Computed properties of Re2Mo2S2Se5Te (P3m1)

Re2Mo2S2Se5Te was modelled from Mo4S2Se5Te (P3m1; itself made from MoSe2 by substitution) by making a 2 + 2 superlattice of Mo and Re (0001) planes.

Method
PBE+D3(BJ): plane-wave DFT (GPAW), gave the structure

Computing times, on virtual CPUs of a shared server
Method | k-points | One run
PBE+D3(BJ) (GPAW) | 11×11×1 | 1.9 min on 8 CPUs
MS2 (VASP) | 11×11×1 | not given
One run is the wall time to compute the 12-atom cell from scratch, at fixed geometry with those k-points, plus any analysis of its bands, orbitals and charges, which differs between methods.

A machine-learned potential finds that this structure, once disturbed, distorts and gains at least 32 meV per atom. The density of states is a broadened average over interpolated bands, and can be 20% or more from the value at the Fermi level itself. The formation energy's elemental references include the S8 molecule.

Structure
The crystal is trigonal (P3m1). Its primitive cell in POSCAR format:
Re2Mo2S2Se5Te
1.0
3.2657 0 0
-1.6328 2.8282 0
0 0 25.08
S Se Re Mo Te
2 5 2 2 1
Direct
0.6667 0.3333 0.5652
0.6667 0.3333 0.1853
0 0 0.805
0.6667 0.3333 0.6914
0 0 0.9388
0.6667 0.3333 0.0573
0 0 0.4485
0 0 0.6226
0.6667 0.3333 0.8729
0 0 0.1249
0.6667 0.3333 0.3823
0 0 0.3057

Properties
Property | PBE+D3(BJ)
Formation energy (eV/atom) | −0.406
Volume per atom (Å³) | 19.30
Density of states within 0.4 eV of E_F (states/eV per atom) | 0.46

It has no band gap in PBE+D3(BJ), and the states at the Fermi level are mainly Re d.